Crystal record: Cu3SbTeS3 (R3m)

This crystal was built from Cu3AsS4 (P-43m) by replacing As by Sb, then replacing 25% of the S by Te in an ordered pattern.

How was it computed?
r2SCAN: meta-GGA DFT, gave the structure
HSE06: hybrid DFT, relaxed for itself
PBEsol: plane-wave DFT, relaxed for itself

Computing times, on virtual CPUs of a shared AMD EPYC server
Method | k-points | One run
r2SCAN | 7×7×7 | 1.8 min on 1 CPU
PBEsol | 7×7×7 | 64 s on 1 CPU
HSE06 | 6×6×6 | 98 s on 6 CPUs
One run is the wall time to compute the 8-atom cell from scratch, at fixed geometry with those k-points, plus any analysis of its bands, orbitals and charges, which differs between methods.

The formation energy's elemental references include the S8 molecule. HSE06 tends to make a metal's bands too wide and its moments too large, so a GGA is often nearer to measurement. The density of states is a broadened average over interpolated bands, and can be 20% or more from the value at the Fermi level itself.

Where are the atoms?
data_Cu3SbTeS3
_symmetry_space_group_name_H-M 'R3m'
_symmetry_Int_Tables_number 160
_cell_length_a 7.805
_cell_length_b 7.805
_cell_length_c 9.709
_cell_angle_alpha 90
_cell_angle_beta 90
_cell_angle_gamma 120
loop_
_atom_site_label
_atom_site_fract_x
_atom_site_fract_y
_atom_site_fract_z
Te1 0 0 0.2771
S1 0.0137 0.5069 0.2396
Cu1 0.5174 0.0347 0.0032
Sb1 0 0 0.9945

What does the calculation predict?
Property | Method and value
Formation energy (eV/atom) | r2SCAN gives −0.229, HSE06 gives −0.241, PBEsol gives −0.169
Volume per atom (Å³) | r2SCAN gives 21.34, HSE06 gives 21.53, PBEsol gives 20.81
Bulk modulus (GPa) | PBEsol gives 67
Density of states within 0.4 eV of E_F (states/eV per atom) | r2SCAN gives 0.40, HSE06 gives 0.16, PBEsol gives 0.46
Shear modulus (GPa) | PBEsol gives 17

It has no band gap in r2SCAN, and the states at the Fermi level are mainly Cu d, S p and Te p. It has none in HSE06 either.

What is known of its stability?
At 0 K, r2SCAN finds no imaginary vibration at the zone centre. Its r2SCAN energy of mixing from Cu3SbS4 and Cu3SbTe4 in the P-43m structure is +38 meV/atom.